Computed properties of SiGeS4 (Pccm)

This crystal was built from SiS2 (Ibam) by making a 1 + 1 superlattice of Si and Ge (100) planes.

The geometry is from r2SCAN+D3(BJ) (our DFT code, 500 eV cutoff) under symmetry constraints. Single-point runs followed with the hybrid HSE06@PBE (GPAW). Values from PBE+D3(BJ) (our DFT code) and the machine-learned potential MACE-MPA-0+D3(BJ) follow a separate relaxation.

Computing times, on virtual CPUs of a shared Intel Xeon (Granite Rapids) server
Method | k-points | One run
r2SCAN+D3(BJ) (our DFT code) | 5×4×3 | 1.9 min on 1 CPU
r2SCAN+D3(BJ) (VASP) | 5×4×3 | not given
PBE+D3(BJ) (our DFT code) | 5×4×3 | 66 s on 1 CPU
r2SCAN+rVV10 (VASP) | 5×4×3 | not given
HSE06@PBE (GPAW) | 3×3×2 | not given
MACE-MPA-0+D3(BJ) | n/a | under 1 s on 1 CPU
One run is the wall time to compute the 12-atom cell from scratch, at fixed geometry with those k-points, plus any analysis of its bands, orbitals and charges, which differs between methods.

The formation energy's elemental references include the S8 molecule. In r2SCAN+D3(BJ), the valence edge lies off the points of symmetry and was only roughly located, which at times puts the hole mass 10% or more off.

The crystal is orthorhombic, Pccm (No. 49), with a = 5.707 Å, b = 9.280 Å, c = 5.682 Å. Its sites are Ge 2e (0, 0, 1/4); Si 2h (1/2, 1/2, 1/4); S 4q (0.294, 0.382, 0), 4q (0.784, 0.126, 0). Si has 4 S at 2.14 Å; Ge has 4 S at 2.22 Å.

Band gap (eV): r2SCAN+D3(BJ) gives 2.50, HSE06@PBE gives 3.26, PBE+D3(BJ) gives 1.96
Formation energy (eV/atom): r2SCAN+D3(BJ) gives −0.626, PBE+D3(BJ) gives −0.556, MACE-MPA-0+D3(BJ) gives −0.556
Volume per atom (Å³): r2SCAN+D3(BJ) gives 25.08, PBE+D3(BJ) gives 24.63, MACE-MPA-0+D3(BJ) gives 24.60
Harmonic-mean electron mass (m_e): r2SCAN+D3(BJ) gives 0.845, PBE+D3(BJ) gives 0.792
Harmonic-mean hole mass (m_e): r2SCAN+D3(BJ) gives 1.76

In r2SCAN+D3(BJ) the gap is indirect; the valence edge is mainly S p; the conduction edge is mainly S p and Ge s.

At 0 K, PBE+D3(BJ) finds almost no stiffness against one strain.